Relaxed structures: SrGaSiH

Biaxial strain was applied to SrGaSiH in the (10-10) plane. Positive strain is tensile. The atoms and the rest of the lattice relaxed, so that the only stress is the imposed one.

SrGaSiH (P3m1), relaxed in HSE06 (VASP) (doubtful: two programs disagree under PBEsol):
{"group": "P3m1", "cell": {"a": 4.172, "c": 4.984}, "sites": [["Ga", "1a", 0, 0, 0.5495], ["H", "1a", 0, 0, 0.9013], ["Si", "1c", "2/3", "1/3", 0.4463], ["Sr", "1b", "1/3", "2/3", 0.9999]]}

SrGaSiH (P3m1), relaxed in SOGGA (VASP) (doubtful: the differences between the cells may be largely numerical noise or rounding):
{"group": "P3m1", "cell": {"a": 4.147, "c": 4.777}, "sites": [["Ga", "1a", 0, 0, 0.5442], ["H", "1a", 0, 0, 0.9118], ["Si", "1c", "2/3", "1/3", 0.4456], ["Sr", "1b", "1/3", "2/3", 0.9953]]}

SrGaSiH (P3m1), relaxed in rev-vdW-DF2 (VASP):
{"group": "P3m1", "cell": {"a": 4.172, "c": 4.925}, "sites": [["Ga", "1a", 0, 0, 0.5486], ["H", "1a", 0, 0, 0.9076], ["Si", "1c", "2/3", "1/3", 0.4432], ["Sr", "1b", "1/3", "2/3", 0.9975]]}

SrGaSiH (P3m1), relaxed in MS2 (GPAW):
{"group": "P3m1", "cell": {"a": 4.183, "c": 4.97}, "sites": [["Ga", "1a", 0, 0, 0.5482], ["H", "1a", 0, 0, 0.9084], ["Si", "1c", "2/3", "1/3", 0.4439], ["Sr", "1b", "1/3", "2/3", 0.9965]]}

SrGaSiH (P3m1), relaxed in PBE0 (VASP):
{"group": "P3m1", "cell": {"a": 4.169, "c": 4.978}, "sites": [["Ga", "1a", 0, 0, 0.5495], ["H", "1a", 0, 0, 0.9016], ["Si", "1c", "2/3", "1/3", 0.4462], ["Sr", "1b", "1/3", "2/3", 0.9996]]}

SrGaSiH (P3m1), -2.4% biaxial strain in the (10-10) plane, relaxed in HSE06 (VASP) (doubtful: two programs disagree under PBEsol):
{"group": "Cm", "cell": {"a": 7.301, "b": 4.072, "c": 4.865, "beta": 90.72}, "sites": [["Ga", "2a", 0.1667, 0.5, 0.5478], ["H", "2a", 0.1675, 0.5, 0.9059], ["Si", "2a", 0.3347, 0, 0.4451], ["Sr", "2a", 0.4977, 0.5, 0.9981]]}

SrGaSiH (P3m1), -2.4% biaxial strain in the (10-10) plane, relaxed in PBEsol (GPAW) (doubtful: two programs disagree under PBEsol):
{"group": "Cm", "cell": {"a": 7.309, "b": 4.071, "c": 4.733, "beta": 90.71}, "sites": [["Ga", "2a", 0.1664, 0.5, 0.5425], ["H", "2a", 0.1677, 0.5, 0.9209], ["Si", "2a", 0.3348, 0, 0.441], ["Sr", "2a", 0.4978, 0.5, 0.9925]]}

SrGaSiH (P3m1), -2.4% biaxial strain in the (10-10) plane, relaxed in r2SCAN (VASP) (doubtful: two programs disagree under PBEsol):
{"group": "Cm", "cell": {"a": 7.291, "b": 4.066, "c": 4.869, "beta": 90.72}, "sites": [["Ga", "2a", 0.1667, 0.5, 0.548], ["H", "2a", 0.1675, 0.5, 0.9038], ["Si", "2a", 0.3346, 0, 0.4468], ["Sr", "2a", 0.4978, 0.5, 0.9983]]}

SrGaSiH (P3m1), -2.4% biaxial strain in the (10-10) plane, relaxed in SOGGA (VASP) (doubtful: the differences between the cells may be largely numerical noise or rounding):
{"group": "Cm", "cell": {"a": 7.264, "b": 4.048, "c": 4.664, "beta": 90.74}, "sites": [["Ga", "2a", 0.1663, 0.5, 0.5413], ["H", "2a", 0.1678, 0.5, 0.917], ["Si", "2a", 0.3347, 0, 0.4451], ["Sr", "2a", 0.4978, 0.5, 0.9936]]}

SrGaSiH (P3m1), -2.4% biaxial strain in the (10-10) plane, relaxed in rev-vdW-DF2 (VASP):
{"group": "Cm", "cell": {"a": 7.307, "b": 4.072, "c": 4.807, "beta": 90.76}, "sites": [["Ga", "2a", 0.1666, 0.5, 0.5466], ["H", "2a", 0.1677, 0.5, 0.9121], ["Si", "2a", 0.3346, 0, 0.4423], ["Sr", "2a", 0.4977, 0.5, 0.9959]]}

SrGaSiH (P3m1), -2.4% biaxial strain in the (10-10) plane, relaxed in MS2 (GPAW):
{"group": "Cm", "cell": {"a": 7.326, "b": 4.083, "c": 4.85, "beta": 90.75}, "sites": [["Ga", "2a", 0.1666, 0.5, 0.5463], ["H", "2a", 0.1676, 0.5, 0.9134], ["Si", "2a", 0.3348, 0, 0.4425], ["Sr", "2a", 0.4976, 0.5, 0.9947]]}

SrGaSiH (P3m1), -2.4% biaxial strain in the (10-10) plane, relaxed in PBEsol+D3 (SIESTA):
{"group": "Cm", "cell": {"a": 7.259, "b": 4.047, "c": 4.686, "beta": 90.79}, "sites": [["Ga", "2a", 0.1663, 0.5, 0.5458], ["H", "2a", 0.1679, 0.5, 0.9193], ["Si", "2a", 0.3346, 0, 0.4387], ["Sr", "2a", 0.4979, 0.5, 0.9931]]}

SrGaSiH (P3m1), -1.2% biaxial strain in the (10-10) plane, relaxed in HSE06 (VASP) (doubtful: two programs disagree under PBEsol):
{"group": "Cm", "cell": {"a": 7.263, "b": 4.122, "c": 4.924, "beta": 90.36}, "sites": [["Ga", "2a", 0.1667, 0.5, 0.5486], ["H", "2a", 0.1671, 0.5, 0.9036], ["Si", "2a", 0.334, 0, 0.4457], ["Sr", "2a", 0.4988, 0.5, 0.999]]}

SrGaSiH (P3m1), -1.2% biaxial strain in the (10-10) plane, relaxed in PBEsol (GPAW) (doubtful: two programs disagree under PBEsol):
{"group": "Cm", "cell": {"a": 7.267, "b": 4.121, "c": 4.792, "beta": 90.37}, "sites": [["Ga", "2a", 0.1666, 0.5, 0.5438], ["H", "2a", 0.1672, 0.5, 0.9182], ["Si", "2a", 0.3341, 0, 0.4414], ["Sr", "2a", 0.4988, 0.5, 0.9936]]}

SrGaSiH (P3m1), -1.2% biaxial strain in the (10-10) plane, relaxed in r2SCAN (VASP) (doubtful: two programs disagree under PBEsol):
{"group": "Cm", "cell": {"a": 7.252, "b": 4.116, "c": 4.928, "beta": 90.36}, "sites": [["Ga", "2a", 0.1667, 0.5, 0.549], ["H", "2a", 0.1671, 0.5, 0.9016], ["Si", "2a", 0.334, 0, 0.4472], ["Sr", "2a", 0.4989, 0.5, 0.9991]]}

SrGaSiH (P3m1), -1.2% biaxial strain in the (10-10) plane, relaxed in SOGGA (VASP) (doubtful: the differences between the cells may be largely numerical noise or rounding):
{"group": "Cm", "cell": {"a": 7.223, "b": 4.097, "c": 4.721, "beta": 90.37}, "sites": [["Ga", "2a", 0.1665, 0.5, 0.5427], ["H", "2a", 0.1672, 0.5, 0.9145], ["Si", "2a", 0.334, 0, 0.4453], ["Sr", "2a", 0.4989, 0.5, 0.9944]]}

SrGaSiH (P3m1), -1.2% biaxial strain in the (10-10) plane, relaxed in rev-vdW-DF2 (VASP):
{"group": "Cm", "cell": {"a": 7.266, "b": 4.122, "c": 4.866, "beta": 90.37}, "sites": [["Ga", "2a", 0.1666, 0.5, 0.5476], ["H", "2a", 0.1672, 0.5, 0.9099], ["Si", "2a", 0.334, 0, 0.4428], ["Sr", "2a", 0.4989, 0.5, 0.9967]]}

SrGaSiH (P3m1), -1.2% biaxial strain in the (10-10) plane, relaxed in MS2 (GPAW):
{"group": "Cm", "cell": {"a": 7.285, "b": 4.133, "c": 4.91, "beta": 90.37}, "sites": [["Ga", "2a", 0.1667, 0.5, 0.5473], ["H", "2a", 0.1671, 0.5, 0.9109], ["Si", "2a", 0.3341, 0, 0.4432], ["Sr", "2a", 0.4988, 0.5, 0.9955]]}

SrGaSiH (P3m1), -1.2% biaxial strain in the (10-10) plane, relaxed in PBEsol+D3 (SIESTA):
{"group": "Cm", "cell": {"a": 7.22, "b": 4.097, "c": 4.744, "beta": 90.4}, "sites": [["Ga", "2a", 0.1665, 0.5, 0.5471], ["H", "2a", 0.1672, 0.5, 0.9168], ["Si", "2a", 0.334, 0, 0.439], ["Sr", "2a", 0.4989, 0.5, 0.994]]}

SrGaSiH (P3m1), +1.2% biaxial strain in the (10-10) plane, relaxed in HSE06 (VASP) (doubtful: two programs disagree under PBEsol):
{"group": "Cm", "cell": {"a": 7.19, "b": 4.222, "c": 5.044, "beta": 90.35}, "sites": [["Ga", "2a", 0.3335, 0, 0.5503], ["H", "2a", 0.3337, 0, 0.8991], ["Si", "2a", 0.1674, 0.5, 0.4469], ["Sr", "2a", 0.4988, 0.5, 0.0007]]}

SrGaSiH (P3m1), +1.2% biaxial strain in the (10-10) plane, relaxed in PBEsol (GPAW) (doubtful: two programs disagree under PBEsol):
{"group": "Cm", "cell": {"a": 7.185, "b": 4.221, "c": 4.908, "beta": 90.37}, "sites": [["Ga", "2a", 0.1667, 0.5, 0.4539], ["H", "2a", 0.1662, 0.5, 0.0871], ["Si", "2a", 0.3326, 0, 0.5576], ["Sr", "2a", 0.0012, 0, 0.0045]]}

SrGaSiH (P3m1), +1.2% biaxial strain in the (10-10) plane, relaxed in r2SCAN (VASP) (doubtful: two programs disagree under PBEsol):
{"group": "Cm", "cell": {"a": 7.179, "b": 4.216, "c": 5.048, "beta": 90.36}, "sites": [["Ga", "2a", 0.3334, 0, 0.5508], ["H", "2a", 0.3337, 0, 0.8974], ["Si", "2a", 0.1673, 0.5, 0.4481], ["Sr", "2a", 0.4989, 0.5, 0.0005]]}

SrGaSiH (P3m1), +1.2% biaxial strain in the (10-10) plane, relaxed in SOGGA (VASP) (doubtful: the differences between the cells may be largely numerical noise or rounding):
{"group": "Cm", "cell": {"a": 7.145, "b": 4.197, "c": 4.836, "beta": 90.37}, "sites": [["Ga", "2a", 0.1668, 0.5, 0.4546], ["H", "2a", 0.1662, 0.5, 0.0906], ["Si", "2a", 0.3326, 0, 0.5539], ["Sr", "2a", 0.0011, 0, 0.0039]]}

SrGaSiH (P3m1), +1.2% biaxial strain in the (10-10) plane, relaxed in rev-vdW-DF2 (VASP):
{"group": "Cm", "cell": {"a": 7.188, "b": 4.222, "c": 4.984, "beta": 90.37}, "sites": [["Ga", "2a", 0.3334, 0, 0.5495], ["H", "2a", 0.3338, 0, 0.9055], ["Si", "2a", 0.1673, 0.5, 0.4436], ["Sr", "2a", 0.4988, 0.5, 0.9982]]}

SrGaSiH (P3m1), +1.2% biaxial strain in the (10-10) plane, relaxed in MS2 (GPAW):
{"group": "Cm", "cell": {"a": 7.206, "b": 4.233, "c": 5.029, "beta": 90.37}, "sites": [["Ga", "2a", 0.3334, 0, 0.549], ["H", "2a", 0.3337, 0, 0.9061], ["Si", "2a", 0.1674, 0.5, 0.4446], ["Sr", "2a", 0.4988, 0.5, 0.9973]]}

SrGaSiH (P3m1), +1.2% biaxial strain in the (10-10) plane, relaxed in PBEsol+D3 (SIESTA):
{"group": "Cm", "cell": {"a": 7.145, "b": 4.196, "c": 4.859, "beta": 90.39}, "sites": [["Ga", "2a", 0.3333, 0, 0.5495], ["H", "2a", 0.3339, 0, 0.912], ["Si", "2a", 0.1673, 0.5, 0.4397], ["Sr", "2a", 0.4989, 0.5, 0.9957]]}

SrGaSiH (P3m1), +2.4% biaxial strain in the (10-10) plane, relaxed in HSE06 (VASP) (doubtful: two programs disagree under PBEsol):
{"group": "Cm", "cell": {"a": 7.154, "b": 4.272, "c": 5.104, "beta": 90.7}, "sites": [["Ga", "2a", 0.3337, 0, 0.5511], ["H", "2a", 0.334, 0, 0.8969], ["Si", "2a", 0.1682, 0.5, 0.4474], ["Sr", "2a", 0.4975, 0.5, 0.0015]]}

SrGaSiH (P3m1), +2.4% biaxial strain in the (10-10) plane, relaxed in PBEsol (GPAW) (doubtful: two programs disagree under PBEsol):
{"group": "Cm", "cell": {"a": 7.145, "b": 4.272, "c": 4.966, "beta": 90.74}, "sites": [["Ga", "2a", 0.3332, 0, 0.5472], ["H", "2a", 0.3343, 0, 0.9104], ["Si", "2a", 0.1682, 0.5, 0.443], ["Sr", "2a", 0.4977, 0.5, 0.9963]]}

SrGaSiH (P3m1), +2.4% biaxial strain in the (10-10) plane, relaxed in r2SCAN (VASP) (doubtful: two programs disagree under PBEsol):
{"group": "Cm", "cell": {"a": 7.144, "b": 4.266, "c": 5.108, "beta": 90.71}, "sites": [["Ga", "2a", 0.3336, 0, 0.5519], ["H", "2a", 0.334, 0, 0.8953], ["Si", "2a", 0.168, 0.5, 0.4485], ["Sr", "2a", 0.4977, 0.5, 0.0012]]}

SrGaSiH (P3m1), +2.4% biaxial strain in the (10-10) plane, relaxed in SOGGA (VASP) (doubtful: the differences between the cells may be largely numerical noise or rounding):
{"group": "Cm", "cell": {"a": 7.107, "b": 4.247, "c": 4.893, "beta": 90.75}, "sites": [["Ga", "2a", 0.3332, 0, 0.5467], ["H", "2a", 0.3343, 0, 0.9069], ["Si", "2a", 0.1681, 0.5, 0.4464], ["Sr", "2a", 0.4978, 0.5, 0.9969]]}

SrGaSiH (P3m1), +2.4% biaxial strain in the (10-10) plane, relaxed in rev-vdW-DF2 (VASP):
{"group": "Cm", "cell": {"a": 7.151, "b": 4.272, "c": 5.044, "beta": 90.74}, "sites": [["Ga", "2a", 0.3335, 0, 0.5505], ["H", "2a", 0.3342, 0, 0.9034], ["Si", "2a", 0.168, 0.5, 0.444], ["Sr", "2a", 0.4976, 0.5, 0.999]]}

SrGaSiH (P3m1), +2.4% biaxial strain in the (10-10) plane, relaxed in MS2 (GPAW):
{"group": "Cm", "cell": {"a": 7.169, "b": 4.284, "c": 5.089, "beta": 90.74}, "sites": [["Ga", "2a", 0.1665, 0.5, 0.4502], ["H", "2a", 0.1659, 0.5, 0.0963], ["Si", "2a", 0.3318, 0, 0.5547], ["Sr", "2a", 0.0025, 0, 0.0019]]}

SrGaSiH (P3m1), +2.4% biaxial strain in the (10-10) plane, relaxed in PBE0 (VASP):
{"group": "Cm", "cell": {"a": 7.149, "b": 4.269, "c": 5.097, "beta": 90.7}, "sites": [["Ga", "2a", 0.3337, 0, 0.551], ["H", "2a", 0.334, 0, 0.8972], ["Si", "2a", 0.1681, 0.5, 0.4474], ["Sr", "2a", 0.4975, 0.5, 0.0013]]}

SrGaSiH (P3m1), +2.4% biaxial strain in the (10-10) plane, relaxed in PBEsol+D3 (SIESTA):
{"group": "Cm", "cell": {"a": 7.109, "b": 4.246, "c": 4.917, "beta": 90.8}, "sites": [["Ga", "2a", 0.3332, 0, 0.5505], ["H", "2a", 0.3344, 0, 0.9096], ["Si", "2a", 0.1679, 0.5, 0.4402], ["Sr", "2a", 0.4978, 0.5, 0.9967]]}

SrGaSiH (P3m1), +2.4% biaxial strain in the (10-10) plane, other dimensions held, relaxed in HSE06 (VASP) (doubtful: two programs disagree under PBEsol):
{"group": "Cm", "cell": {"a": 7.226, "b": 4.272, "c": 5.104, "beta": 90.0}, "sites": [["Ga", "2a", 0.3338, 0, 0.5511], ["H", "2a", 0.3333, 0, 0.8969], ["Si", "2a", 0.1681, 0.5, 0.4475], ["Sr", "2a", 0.4981, 0.5, 0.0014]]}

SrGaSiH (P3m1), +2.4% biaxial strain in the (10-10) plane, other dimensions held, relaxed in PBEsol (GPAW) (doubtful: two programs disagree under PBEsol):
{"group": "Cm", "cell": {"a": 7.225, "b": 4.272, "c": 4.966, "beta": 90.0}, "sites": [["Ga", "2a", 0.3335, 0, 0.547], ["H", "2a", 0.3335, 0, 0.9103], ["Si", "2a", 0.1681, 0.5, 0.4432], ["Sr", "2a", 0.4983, 0.5, 0.9964]]}

SrGaSiH (P3m1), +2.4% biaxial strain in the (10-10) plane, other dimensions held, relaxed in r2SCAN (VASP) (doubtful: two programs disagree under PBEsol):
{"group": "Cm", "cell": {"a": 7.216, "b": 4.266, "c": 5.108, "beta": 90.0}, "sites": [["Ga", "2a", 0.3337, 0, 0.5519], ["H", "2a", 0.3333, 0, 0.8953], ["Si", "2a", 0.1681, 0.5, 0.4485], ["Sr", "2a", 0.4982, 0.5, 0.0012]]}

SrGaSiH (P3m1), +2.4% biaxial strain in the (10-10) plane, other dimensions held, relaxed in SOGGA (VASP) (doubtful: the differences between the cells may be largely numerical noise or rounding):
{"group": "Cm", "cell": {"a": 7.183, "b": 4.247, "c": 4.893, "beta": 90.0}, "sites": [["Ga", "2a", 0.3335, 0, 0.5465], ["H", "2a", 0.3335, 0, 0.9069], ["Si", "2a", 0.168, 0.5, 0.4465], ["Sr", "2a", 0.4984, 0.5, 0.9969]]}

SrGaSiH (P3m1), +2.4% biaxial strain in the (10-10) plane, other dimensions held, relaxed in rev-vdW-DF2 (VASP):
{"group": "Cm", "cell": {"a": 7.227, "b": 4.272, "c": 5.044, "beta": 90.0}, "sites": [["Ga", "2a", 0.3336, 0, 0.5505], ["H", "2a", 0.3335, 0, 0.9034], ["Si", "2a", 0.168, 0.5, 0.444], ["Sr", "2a", 0.4982, 0.5, 0.999]]}

SrGaSiH (P3m1), +2.4% biaxial strain in the (10-10) plane, other dimensions held, relaxed in MS2 (GPAW):
{"group": "Cm", "cell": {"a": 7.245, "b": 4.284, "c": 5.089, "beta": 90.0}, "sites": [["Ga", "2a", 0.1664, 0.5, 0.4503], ["H", "2a", 0.1666, 0.5, 0.0964], ["Si", "2a", 0.3318, 0, 0.5545], ["Sr", "2a", 0.0018, 0, 0.0019]]}

SrGaSiH (P3m1), +2.4% biaxial strain in the (10-10) plane, other dimensions held, relaxed in PBEsol+D3 (SIESTA):
{"group": "Cm", "cell": {"a": 7.182, "b": 4.246, "c": 4.917, "beta": 90.0}, "sites": [["Ga", "2a", 0.3334, 0, 0.5504], ["H", "2a", 0.3336, 0, 0.9096], ["Si", "2a", 0.168, 0.5, 0.4403], ["Sr", "2a", 0.4983, 0.5, 0.9966]]}
